Sc4GaC2Pb (P-6m2)

Sc4GaC2Pb was built from Sc4GaC2Sb (P-6m2) by replacing Sb by Pb.

The DFT code relaxed the cell in r2SCAN, with the DFT code's soft PAW datasets, plane waves to 500 eV, Gaussian smearing of 0.1 eV. A copy was also relaxed with the hybrid HSE06, PBEsol and the machine-learned potential PET-OMat-S.

Computing times, on virtual CPUs of a shared AMD EPYC server
Method | k-points | One run
r2SCAN | 14×14×3 | 65 s on 1 CPU
PBEsol | 14×14×3 | 41 s on 1 CPU
r2SCAN+rVV10 | 14×14×3 | 40 s on 1 CPU
HSE06 | 11×11×3 | 49 s on 6 CPUs
PET-OMat-S | n/a | under 1 s on 1 CPU
One run is the wall time to compute the 8-atom cell from scratch, at fixed geometry with those k-points, plus any analysis of its bands, orbitals and charges, which differs between methods.

The formation energy's elemental references include diamond-cubic C. HSE06 tends to make a metal's bands too wide and its moments too large, so a GGA is often nearer to measurement. The density of states is a broadened average over interpolated bands, and can be 20% or more from the value at the Fermi level itself.

The crystal is hexagonal (P-6m2). Its primitive cell in POSCAR format:
Sc4GaC2Pb
1.0
3.3591 0 0
-1.6796 2.9091 0
0 0 14.7297
C Sc Ga Pb
2 4 1 1
Direct
0.6667 0.3333 0.2445
0.6667 0.3333 0.7555
0 0 0.3233
0 0 0.6767
0.3333 0.6667 0.1576
0.3333 0.6667 0.8424
0 0 0
0.3333 0.6667 0.5

At 0 K, PBEsol finds no imaginary vibration at the zone centre, though PET-OMat-S finds it unstable, with imaginary vibration in a supercell of 32 atoms (down to 41i cm⁻¹).

Property | r2SCAN | HSE06 | PBEsol | PET-OMat-S
Formation energy (eV/atom) | −0.744 | −0.727 | −0.625 | −0.599
Volume per atom (Å³) | 17.99 | 17.98 | 17.54 | 18.26
Bulk modulus (GPa) | 95 | 96 | 95 | 83
Density of states at E_F (states/eV per atom) | 0.20 | 0.15 | 0.36 | n/a
Shear modulus (GPa) | 67 | 68 | 64 | 55
Debye temperature from elasticity (K) | 436 | 439 | 425 | 396
Highest phonon at Γ (cm⁻¹) | n/a | 582 | 564 | 510

It has no band gap in r2SCAN. It has none in HSE06 either.